Relaxed structures: Li2TaNbO6

One point defect at a time was put into Li2TaNbO6: Li vacancy (site 1 of 2); O vacancy (site 1 of 2); Ta-on-Nb antisite. The perfect cell has 40 atoms. Its lattice was held, and the atoms relaxed.

A neutral Li vacancy (site 1 of 2) in Li2TaNbO6 (R3), 40-atom cell, spin-polarized, relaxed in PBE (Quantum ESPRESSO):
{"group": "R3", "cell": {"a": 10.374, "c": 13.955}, "sites": [["Li", "3a", 0, 0, 0.226], ["Li", "9b", 0.1672, 0.3353, 0.0512], ["Li", "9b", 0.1677, 0.3378, 0.5545], ["Nb", "3a", 0, 0, 0.5033], ["Nb", "9b", 0.1663, 0.3348, 0.8363], ["O", "9b", 0.0231, 0.3529, 0.9366], ["O", "9b", 0.0247, 0.6682, 0.434], ["O", "9b", 0.025, 0.1687, 0.4326], ["O", "9b", 0.0251, 0.8531, 0.9357], ["O", "9b", 0.1377, 0.4621, 0.4386], ["O", "9b", 0.1475, 0.6719, 0.9368], ["O", "9b", 0.1606, 0.0186, 0.1026], ["O", "9b", 0.1651, 0.1475, 0.5966], ["Ta", "3a", 0, 0, 0.0032], ["Ta", "9b", 0.168, 0.8299, 0.3365]]}
